TiSi2C3 (I-4m2)

The starting structure is that of SiC (F-43m), with 1/3 of the Si replaced by Ti in one ordered arrangement.

PBE: plane-wave DFT (our DFT code), gave the structure
G0W0@PBE: many-body GW (VASP), at the PBE geometry
PET-OMat-S: machine-learned potential, relaxed for itself
r2SCAN: meta-GGA DFT (our DFT code), relaxed for itself

Computing times, on virtual CPUs of a shared Intel Xeon (Granite Rapids) server
Method | k-points | One run
PBE (our DFT code) | 7×7×7 | 22 s on 1 CPU
r2SCAN (our DFT code) | 7×7×7 | 40 s on 1 CPU
HSEsol (VASP) | 4×4×4 | not given
G0W0@PBE (VASP) | 3×3×3 | not given
PET-OMat-S | n/a | under 1 s on 1 CPU
One run is the wall time to compute the 6-atom cell from scratch, at fixed geometry with those k-points, plus any analysis of its bands, orbitals and charges, which differs between methods.

The G0W0@PBE k-mesh misses a band edge, which was reached by a step of 0.28 eV along the PBE bands. The formation energy's elemental references include diamond-cubic C.

The crystal is tetragonal, I-4m2 (No. 119), with a = 3.165 Å, c = 13.674 Å. Its sites are C 2a (0, 0, 0), 4e (0, 0, 0.3428); Si 4f (1/2, 0, 0.0800); Ti 2c (0, 1/2, 1/4). Ti has 4 C at 2.03 Å; Si has 4 C at 1.90 to 1.92 Å.

Property | PBE | G0W0@PBE | PET-OMat-S | r2SCAN
Band gap (eV) | 0.85 | 1.33 | n/a | 1.12
Formation energy (eV/atom) | −0.129 | n/a | −0.117 | −0.234
Volume per atom (Å³) | 11.41 | n/a | 11.44 | 11.26
Bulk modulus (GPa) | 191 | n/a | 184 | 203
Harmonic-mean hole mass (m_e) | 0.72 | n/a | n/a | 0.70
Shear modulus (GPa) | 86 | n/a | 70 | 96
Highest TO phonon at Γ (cm⁻¹) | 809 | n/a | 792 | 839

In PBE the gap is direct; the valence edge is mainly C p.

At 0 K, PBE finds no imaginary vibration at the zone centre.